Crystal record: Nd2Ni2Cd (P4/mbm)

The starting structure is Materials Project mp-11991.

Method
VASP relaxed the atoms and the lattice in PBE, with PBE PAW potentials (Ni_pv, Cd, Nd_3), a 520 eV cutoff, Gaussian smearing of 0.1 eV and 4×4×7 k-points along the computed cell's own vectors. The spins are collinear and spin–orbit coupling is left out, so no moment has an orbital part. An atom's moment is the part within a sphere round it, so the atoms' moments needn't add up to the cell's.

Computing times, on virtual CPUs of a shared Intel Xeon server
Method | k-points | Work | Runs | Total CPU time
PBE (VASP) | 4×4×7 | 1 cell of 10 atoms, relaxed | 7 | 8 h
A total includes any relaxation, mostly from another method's geometry, and further runs for band edges, spin states, other properties or references, whose cells and meshes can differ.

The 4f electrons of Nd are frozen in the core, as in Nd³⁺, so no computed moment includes theirs. By Hund's rules the free ion has 3.27 μB, from spin and orbit together, and a crystal's field can lower that. The PBE formation energy is against the pure elements, each relaxed by the same method, and has no fitted corrections. In a test on known compounds, such values lay typically 0.05 eV per atom from measured enthalpies, and over 0.18 in one case of ten. It doesn't show whether the crystal is stable against other compounds.

Results
Property | Method and value
Net spin moment of the 10-atom cell, without the 4f electrons of Nd | PBE gives 0.00 μB
Formation energy | PBE gives −0.365 eV/atom
Volume | PBE gives 21.63 Å³ per atom

In PBE the state given has no atom with a moment of 0.1 μB or more, and no gap or one of under 0.1 eV. Its spins started with sizes of 1.5 μB on Ni. The crystal was first relaxed from a start with parallel spins, and two other patterns of signs were then tried at that geometry. Both ended with much the same moments as the first. An order that wasn't tried may lie lower. The relaxation kept the symmetry of the atoms and their starting spins. Any distortions of under 0.02 Å were then averaged out.

Structure
The crystal is tetragonal (P4/mbm). Its 10-atom cell in fractional coordinates:
a, b, c = 7.478, 7.478, 3.869 Å; α, β, γ = 90°, 90°, 90°
Ni 0.1161 0.3839 0
Ni 0.3839 0.8839 0
Ni 0.6161 0.1161 0
Ni 0.8839 0.6161 0
Cd 0 0 0
Cd 0.5 0.5 0
Nd 0.823 0.323 0.5
Nd 0.677 0.823 0.5
Nd 0.323 0.177 0.5
Nd 0.177 0.677 0.5

Spin moments in μB, without the 4f electrons of Nd, in the same order of atoms:
PBE: 0.00 0.00 0.00 0.00 0.00 0.00 0.00 0.00 0.00 0.00

Experiment
The measured lattice constant a is 7.5088 Å (Fickenscher et al., 2005; the middle of 3 reports), while PBE gives 7.478 Å. The measured lattice constant c is 3.7833 Å (Fickenscher et al., 2005; the middle of 3 reports), while PBE gives 3.869 Å.